Relaxed structures: Si5C2Ge3

In Si5C2Ge3, one Si atom in 15 (site 2 of 5) was replaced by B or In. All runs used one cell of 30 atoms, in which the atoms and the lattice relaxed.

Si5C2Ge3 (Cm), relaxed in PBE (GPAW):
{"group": "Cm", "cell": {"a": 6.26, "b": 3.616, "c": 15.26, "beta": 97.85}, "sites": [["C", "2a", 0.2472, 0, 0.7416], ["C", "2a", 0.4512, 0, 0.3535], ["Ge", "2a", 0.0534, 0, 0.1601], ["Ge", "2a", 0.1454, 0.5, 0.9365], ["Ge", "2a", 0.3493, 0.5, 0.5482], ["Si", "2a", 0.0006, 0, 0.002], ["Si", "2a", 0.0924, 0.5, 0.777], ["Si", "2a", 0.2048, 0, 0.6147], ["Si", "2a", 0.2965, 0.5, 0.3894], ["Si", "2a", 0.4091, 0, 0.227]]}

B substituting for Si (site 2 of 5) in Si5C2Ge3 (Cm), 1 in 15, relaxed in PBE (GPAW):
30
Lattice="0.1426 6.2015 0.0003 5.5846 3.2243 0.0006 -1.8635 -1.0759 -15.015" pbc="T T T"
Si 0.137 2.119 -14.962
Ge 3.687 2.161 -12.674
Ge 1.948 5.173 -12.674
Ge 0.051 2.069 -12.591
Si 0.105 4.178 -11.631
Si 3.806 4.237 -11.616
Si 2.047 7.263 -11.63
C 0.111 4.179 -9.72
C 3.831 4.252 -9.707
C 2.051 7.268 -9.719
Si 1.901 3.138 -9.221
Si 0.135 6.193 -9.125
Si 3.807 6.282 -9.125
Ge 1.864 3.116 -6.877
Ge 0.133 6.185 -6.683
Ge 3.799 6.284 -6.683
Si 0.111 2.104 -5.696
Si 3.681 2.22 -5.702
Si 1.997 5.137 -5.702
C 0.437 2.292 -3.907
C 3.534 2.354 -3.825
C 2.039 4.943 -3.825
Si 1.927 1.27 -3.319
B 3.125 3.844 -3.278
Si 0.297 4.094 -3.319
Ge 3.699 4.175 -1.244
Ge 1.83 1.096 -0.928
Ge 0.098 4.096 -0.928
Si 5.522 3.271 -0.066
Si 3.827 6.206 -0.066

In substituting for Si (site 2 of 5) in Si5C2Ge3 (Cm), 1 in 15, relaxed in PBE (GPAW):
30
Lattice="-0.0013 6.2658 -0.0003 5.4243 3.1317 -0.0006 -1.8068 -1.0432 -15.3003" pbc="T T T"
Si -0.033 2.07 -15.225
Si -1.771 5.197 -15.225
Si 1.805 5.267 -15.225
Ge -0.009 2.083 -12.833
Ge 1.802 5.244 -12.834
Ge 3.632 8.338 -12.834
Si 1.809 1.055 -11.8
Si 0.009 4.172 -11.8
Si 3.607 4.171 -11.832
C 1.808 1.056 -9.884
C 0.01 4.172 -9.884
C 3.606 4.171 -9.923
Si -0.019 0.012 -9.342
Si 1.828 3.144 -9.334
Si 3.616 6.242 -9.343
Ge -0.04 0.024 -6.937
Ge 1.851 3.158 -6.933
Ge 3.616 6.218 -6.938
Si 0.06 2.123 -5.887
Si 1.748 5.256 -5.886
Si 3.616 8.285 -5.886
C 0.256 2.237 -4.008
C 1.55 5.371 -4.007
C 3.616 8.056 -4.007
Si 1.807 1.044 -3.477
Si -0.001 4.176 -3.477
In 3.617 4.177 -3.407
Ge 1.806 1.046 -1.009
Ge 0 4.175 -1.009
Ge 3.619 4.178 -0.809
